Monoclinic Sr3In4Ga2 from first principles

The starting structure is a calculated one from the Alexandria database (agm003339541).

Our DFT code relaxed the cell in r2SCAN, with our DFT code's soft PAW datasets, plane waves to 500 eV, Gaussian smearing of 0.1 eV. A copy was also relaxed with PBEsol (our DFT code) and the machine-learned potential MACE-MPA-0.

Computing times, on virtual CPUs of a shared AMD EPYC server
Method | k-points | One run
r2SCAN (our DFT code) | 7×7×4 | 1.7 min on 1 CPU
r2SCAN (VASP) | 7×7×4 | not given
PBEsol (our DFT code) | 7×7×4 | 73 s on 1 CPU
r2SCAN+SOC (our DFT code) | 7×7×4 | 1.7 min on 4 CPUs
HSE06 (our DFT code) | 7×7×4 | 57 s on 8 CPUs
MACE-MPA-0 | n/a | under 1 s on 1 CPU
One run is the wall time to compute the 9-atom cell from scratch, at fixed geometry with those k-points, plus any analysis of its bands, orbitals and charges, which differs between methods.

The density of states is a broadened average over interpolated bands, and can be 20% or more from the value at the Fermi level itself.

Monoclinic, C2/m (No. 12), with a = 11.717 Å, b = 4.874 Å, c = 9.437 Å, β = 106.3°
Ga 4i (0.6681, 0, 0.328)
Sr 2a (0, 0, 0), 4i (0.3639, 0, 0.317)
In 4i (0.1008, 0, 0.425), 4i (0.7188, 0, 0.062)

At 0 K, PBEsol finds no imaginary vibration at the zone centre.

Property | Method and value
Formation energy (eV/atom) | r2SCAN gives −0.542, PBEsol gives −0.457, MACE-MPA-0 gives −0.433
Volume per atom (Å³) | r2SCAN gives 28.74, PBEsol gives 27.68, MACE-MPA-0 gives 29.28
Bulk modulus (GPa) | PBEsol gives 39, MACE-MPA-0 gives 32
Density of states at E_F (states/eV per atom) | r2SCAN gives 0.35, PBEsol gives 0.40
Shear modulus (GPa) | PBEsol gives 25, MACE-MPA-0 gives 20
Debye temperature from elasticity (K) | PBEsol gives 230, MACE-MPA-0 gives 204
Highest phonon at Γ (cm⁻¹) | PBEsol gives 177, MACE-MPA-0 gives 156

It has no band gap in r2SCAN. It has none in HSE06 either.